Relaxed structures: AmP

Films of AmP with (001) faces were cut to different thicknesses. Each has the bulk's composition, and bare surfaces. The in-plane lattice was held at the bulk's, and all atoms relaxed.

AmP (Fm-3m), spin-polarized, relaxed in LDA (our DFT code):
{"group": "Fm-3m", "cell": {"a": 5.574}, "sites": [["Am", "4a", 0, 0, 0], ["P", "4b", 0, 0, 0.5]]}

AmP (Fm-3m), spin-polarized, relaxed in r2SCAN (VASP):
{"group": "Fm-3m", "cell": {"a": 5.745}, "sites": [["Am", "4a", 0, 0, 0], ["P", "4b", 0, 0, 0.5]]}

The (001) surface of AmP (Fm-3m), 8.4 Å film, spin-polarized, relaxed in PBEsol (our DFT code):
6
Lattice="3.9824 0 0 0 3.9824 0 0 0 18.6032" pbc="T T F"
P 0 0 6.519
Am 1.991 1.991 6.515
Am 0 0 9.302
P 1.991 1.991 9.302
P 0 0 12.085
Am 1.991 1.991 12.088

The (001) surface of AmP (Fm-3m), 8.4 Å film, spin-polarized, relaxed in LDA (our DFT code):
6
Lattice="3.9413 0 0 0 3.9413 0 0 0 18.6032" pbc="T T F"
Am 1.971 1.971 6.543
P 0 0 6.555
Am 0 0 9.302
P 1.971 1.971 9.302
P 0 0 12.048
Am 1.971 1.971 12.061

The (001) surface of AmP (Fm-3m), 8.4 Å film, spin-polarized, relaxed in r2SCAN (VASP):
6
Lattice="4.0631 0 0 0 4.0631 0 0 0 18.6032" pbc="T T F"
P 0 0 6.459
Am 2.032 2.032 6.47
Am 0 0 9.302
P 2.032 2.032 9.302
P 0 0 12.144
Am 2.032 2.032 12.133

The (001) surface of AmP (Fm-3m), 11.2 Å film, spin-polarized, relaxed in PBEsol (our DFT code):
8
Lattice="3.9824 0 0 0 3.9824 0 0 0 21.4048" pbc="T T F"
P 0 0 6.507
Am 1.991 1.991 6.506
Am 0 0 9.293
P 1.991 1.991 9.299
P 0 0 12.106
Am 1.991 1.991 12.112
Am 0 0 14.898
P 1.991 1.991 14.898

The (001) surface of AmP (Fm-3m), 11.2 Å film, spin-polarized, relaxed in LDA (our DFT code):
8
Lattice="3.9413 0 0 0 3.9413 0 0 0 21.4048" pbc="T T F"
Am 1.971 1.971 6.547
P 0 0 6.559
Am 0 0 9.31
P 1.971 1.971 9.31
P 0 0 12.095
Am 1.971 1.971 12.094
P 1.971 1.971 14.846
Am 0 0 14.858

The (001) surface of AmP (Fm-3m), 11.2 Å film, spin-polarized, relaxed in r2SCAN (VASP):
8
Lattice="4.0631 0 0 0 4.0631 0 0 0 21.4048" pbc="T T F"
P 0 0 6.413
Am 2.032 2.032 6.436
Am 0 0 9.263
P 2.032 2.032 9.277
P 0 0 12.128
Am 2.032 2.032 12.142
Am 0 0 14.969
P 2.032 2.032 14.991

The (001) surface of AmP (Fm-3m), 14.0 Å film, spin-polarized, relaxed in PBEsol (our DFT code):
10
Lattice="3.9824 0 0 0 3.9824 0 0 0 24.2064" pbc="T T F"
P 0 0 6.502
Am 1.991 1.991 6.498
Am 0 0 9.287
P 1.991 1.991 9.288
P 0 0 12.103
Am 1.991 1.991 12.103
Am 0 0 14.92
P 1.991 1.991 14.918
P 0 0 17.704
Am 1.991 1.991 17.708

The (001) surface of AmP (Fm-3m), 14.0 Å film, spin-polarized, relaxed in LDA (our DFT code):
10
Lattice="3.9413 0 0 0 3.9413 0 0 0 24.2064" pbc="T T F"
P 0 0 6.569
Am 1.971 1.971 6.553
Am 0 0 9.318
P 1.971 1.971 9.315
P 0 0 12.103
Am 1.971 1.971 12.103
Am 0 0 14.889
P 1.971 1.971 14.891
P 0 0 17.638
Am 1.971 1.971 17.653

The (001) surface of AmP (Fm-3m), 14.0 Å film, spin-polarized, relaxed in r2SCAN (VASP):
10
Lattice="4.0631 0 0 0 4.0631 0 0 0 24.2064" pbc="T T F"
P 0 0 6.386
Am 2.032 2.032 6.399
Am 0 0 9.23
P 2.032 2.032 9.234
P 0 0 12.103
Am 2.032 2.032 12.103
Am 0 0 14.977
P 2.032 2.032 14.973
P 0 0 17.821
Am 2.032 2.032 17.807

The (001) surface of AmP (Fm-3m), 16.8 Å film, spin-polarized, relaxed in PBEsol (our DFT code):
12
Lattice="3.9824 0 0 0 3.9824 0 0 0 27.008" pbc="T T F"
P 0 0 6.495
Am 1.991 1.991 6.492
Am 0 0 9.279
P 1.991 1.991 9.283
P 0 0 12.092
Am 1.991 1.991 12.097
Am 0 0 14.911
P 1.991 1.991 14.916
P 0 0 17.725
Am 1.991 1.991 17.729
Am 0 0 20.516
P 1.991 1.991 20.513

The (001) surface of AmP (Fm-3m), 16.8 Å film, spin-polarized, relaxed in LDA (our DFT code):
12
Lattice="3.9413 0 0 0 3.9413 0 0 0 27.008" pbc="T T F"
P 0 0 6.577
Am 1.971 1.971 6.56
Am 0 0 9.325
P 1.971 1.971 9.324
P 0 0 12.107
Am 1.971 1.971 12.111
Am 0 0 14.897
P 1.971 1.971 14.901
P 0 0 17.684
Am 1.971 1.971 17.683
Am 0 0 20.448
P 1.971 1.971 20.431
